Relaxed structures: CrTi2ZrN4

Films of CrTi2ZrN4 with (11-20) faces were cut to different thicknesses. Each has the bulk's composition, and bare surfaces. The in-plane lattice was held at the bulk's, and all atoms relaxed.

CrTi2ZrN4 (R3m), spin-polarized, relaxed in r2SCAN:
{"group": "R3m", "cell": {"a": 3.063, "c": 29.479}, "sites": [["Cr", "3a", 0, 0, 0.4971], ["N", "3a", 0, 0, 0.1252], ["N", "3a", 0, 0, 0.3774], ["N", "3a", 0, 0, 0.6289], ["N", "3a", 0, 0, 0.8688], ["Ti", "3a", 0, 0, 0.0026], ["Ti", "3a", 0, 0, 0.7507], ["Zr", "3a", 0, 0, 0.2493]]}

The (11-20) surface of CrTi2ZrN4 (R3m), 4.6 Å film, spin-polarized, relaxed in PBEsol:
24
Lattice="9.8036 -0.0004 0 -0.9452 5.1876 0 0 0 16.0443" pbc="T T F"
Zr 2.294 1.327 6.44
N 5.739 1.913 6.529
N 3.246 3.25 6.545
N 0.321 4.411 6.494
N 8.432 0.604 6.583
Ti 9.271 2.571 6.69
Ti 6.539 3.847 6.688
Cr 5.001 0.295 6.846
N 3.585 0.746 8.022
Ti 7.142 1.262 8.022
N 0.855 1.894 8.022
Cr 4.402 2.531 8.022
N 7.923 3.217 8.022
Zr 1.825 3.919 8.022
N 5.275 4.514 8.022
Ti 8.784 5.135 8.022
Cr 5.001 0.295 9.198
Ti 9.271 2.571 9.354
Ti 6.539 3.847 9.356
N 8.432 0.604 9.461
N 5.739 1.913 9.515
N 3.246 3.25 9.5
Zr 2.294 1.327 9.604
N 0.321 4.411 9.55

The (11-20) surface of CrTi2ZrN4 (R3m), 4.6 Å film, spin-polarized, relaxed in r2SCAN (doubtful):
24
Lattice="9.9836 0.0215 0 -0.951 5.2193 0 0 0 16.0443" pbc="T T F"
Zr 2.356 1.402 6.417
Cr 5.076 0.052 6.513
N 3.231 3.252 6.52
N 0.31 4.432 6.529
N 8.608 0.701 6.595
N 5.91 2.054 6.591
Ti 9.462 2.601 6.67
Ti 6.678 3.846 6.651
N 3.604 0.782 8.022
Ti 7.209 1.297 8.022
N 0.873 1.917 8.022
Cr 4.562 2.644 8.022
N 8.101 3.255 8.022
Zr 1.836 3.978 8.022
N 5.449 4.55 8.022
Ti 8.946 5.209 8.022
N 8.608 0.701 9.449
Ti 9.462 2.601 9.374
Ti 6.678 3.846 9.394
Cr 5.076 0.052 9.531
N 5.91 2.054 9.454
N 3.231 3.252 9.525
N 0.31 4.432 9.516
Zr 2.356 1.402 9.628

The (11-20) surface of CrTi2ZrN4 (R3m), 6.1 Å film, spin-polarized, relaxed in PBEsol:
32
Lattice="9.8036 -0.0004 0 -0.9452 5.1876 0 0 0 17.5664" pbc="T T F"
Zr 2.372 1.385 6.445
N 3.28 3.313 6.493
N 0.296 4.443 6.514
N 8.4 0.646 6.607
N 5.733 1.972 6.598
Cr 4.941 0.033 6.705
Ti 9.267 2.549 6.732
Ti 6.527 3.826 6.749
Ti 7.031 1.263 7.929
N 0.833 1.908 7.946
Ti 8.82 5.161 7.883
N 3.682 0.738 7.963
Cr 4.468 2.621 8.001
N 7.939 3.21 8.012
Zr 1.801 3.917 7.958
N 5.282 4.513 8.033
N 5.755 1.92 9.533
Cr 4.94 0.027 9.566
N 8.411 0.616 9.554
Zr 2.273 1.324 9.608
N 3.209 3.332 9.603
Ti 6.558 3.856 9.638
N 0.36 4.502 9.62
Ti 9.293 2.568 9.683
Ti 6.999 1.232 10.817
Ti 8.795 5.143 10.834
Cr 4.468 2.626 10.861
N 7.927 3.24 10.96
N 5.261 4.566 10.969
N 3.753 0.719 11.073
N 0.768 1.849 11.052
Zr 1.899 3.979 11.122

The (11-20) surface of CrTi2ZrN4 (R3m), 6.1 Å film, spin-polarized, relaxed in r2SCAN:
32
Lattice="9.9836 0.0215 0 -0.951 5.2193 0 0 0 17.5664" pbc="T T F"
Zr 2.387 1.369 6.377
Cr 5.033 0.028 6.499
N 3.274 3.259 6.501
N 0.314 4.475 6.533
N 8.551 0.654 6.622
N 5.89 2.066 6.621
Ti 9.496 2.544 6.707
Ti 6.669 3.96 6.747
N 3.694 0.738 7.946
Ti 7.172 1.363 7.865
Zr 1.841 3.937 7.932
Ti 9.005 5.175 7.859
N 0.865 1.903 7.954
Cr 4.543 2.644 7.98
N 8.097 3.26 7.96
N 5.413 4.573 8.027
N 5.889 1.964 9.539
Cr 5.019 0.034 9.587
N 8.573 0.65 9.606
Zr 2.317 1.328 9.635
N 3.219 3.348 9.62
N 0.39 4.513 9.612
Ti 9.48 2.566 9.707
Ti 6.696 3.973 9.701
Ti 7.144 1.35 10.82
N 8.075 3.263 10.945
N 5.415 4.676 10.945
Ti 9.021 5.154 10.86
N 0.79 1.865 11.033
N 3.749 0.649 11.066
Cr 4.557 2.638 11.067
Zr 1.911 3.979 11.19

The (11-20) surface of CrTi2ZrN4 (R3m), 7.6 Å film, spin-polarized, relaxed in PBEsol:
40
Lattice="9.8036 -0.0004 0 -0.9452 5.1876 0 0 0 19.0886" pbc="T T F"
Zr 2.365 1.387 6.433
N 3.292 3.318 6.476
N 0.294 4.471 6.511
N 8.381 0.648 6.622
N 5.753 1.957 6.598
Cr 4.967 0.079 6.747
Ti 9.247 2.533 6.724
Ti 6.517 3.812 6.756
N 0.827 1.909 7.945
Zr 1.812 3.92 7.896
Ti 8.813 5.152 7.873
N 3.694 0.734 7.986
Ti 7.039 1.262 7.982
Cr 4.464 2.613 7.985
N 7.931 3.211 8.028
N 5.269 4.511 8.066
Cr 4.97 0.016 9.544
N 8.431 0.612 9.544
Zr 2.243 1.315 9.544
N 5.732 1.935 9.544
Ti 9.274 2.557 9.544
N 3.229 3.304 9.544
Ti 6.612 3.871 9.544
N 0.329 4.509 9.544
N 5.269 4.511 11.022
N 3.694 0.734 11.102
Ti 7.039 1.262 11.106
N 0.827 1.909 11.143
Cr 4.464 2.613 11.104
N 7.931 3.211 11.06
Zr 1.812 3.92 11.193
Ti 8.813 5.152 11.215
Cr 4.967 0.079 12.342
Ti 6.517 3.812 12.333
Ti 9.247 2.533 12.364
N 8.381 0.648 12.466
N 5.753 1.957 12.491
N 3.292 3.318 12.613
N 0.294 4.471 12.578
Zr 2.365 1.387 12.656

The (11-20) surface of CrTi2ZrN4 (R3m), 7.6 Å film, spin-polarized, relaxed in r2SCAN (doubtful):
40
Lattice="9.9836 0.0215 0 -0.951 5.2193 0 0 0 19.0886" pbc="T T F"
Zr 2.389 1.366 6.364
Cr 5.08 0.037 6.494
N 3.285 3.246 6.494
N 0.326 4.523 6.538
N 8.535 0.667 6.627
N 5.913 2.058 6.632
Ti 9.445 2.527 6.69
Ti 6.662 3.936 6.741
N 3.696 0.732 7.944
Ti 7.161 1.341 7.949
N 0.845 1.916 7.912
Zr 1.854 3.939 7.877
Ti 8.996 5.185 7.863
Cr 4.558 2.635 7.995
N 8.099 3.258 7.996
N 5.403 4.578 8.06
Cr 5.043 0.037 9.544
N 8.605 0.65 9.544
Zr 2.234 1.321 9.544
N 5.858 1.97 9.544
Ti 9.44 2.607 9.544
N 3.252 3.32 9.544
Ti 6.81 3.942 9.544
N 0.355 4.524 9.544
N 5.403 4.578 11.028
N 3.696 0.732 11.144
Ti 7.161 1.341 11.139
Cr 4.558 2.635 11.093
N 8.099 3.258 11.092
N 0.845 1.916 11.177
Zr 1.854 3.939 11.212
Ti 8.996 5.185 11.225
Ti 6.662 3.936 12.348
Ti 9.445 2.527 12.398
N 8.535 0.667 12.462
N 5.913 2.058 12.457
Cr 5.08 0.037 12.595
N 3.285 3.246 12.595
N 0.326 4.523 12.55
Zr 2.389 1.366 12.725
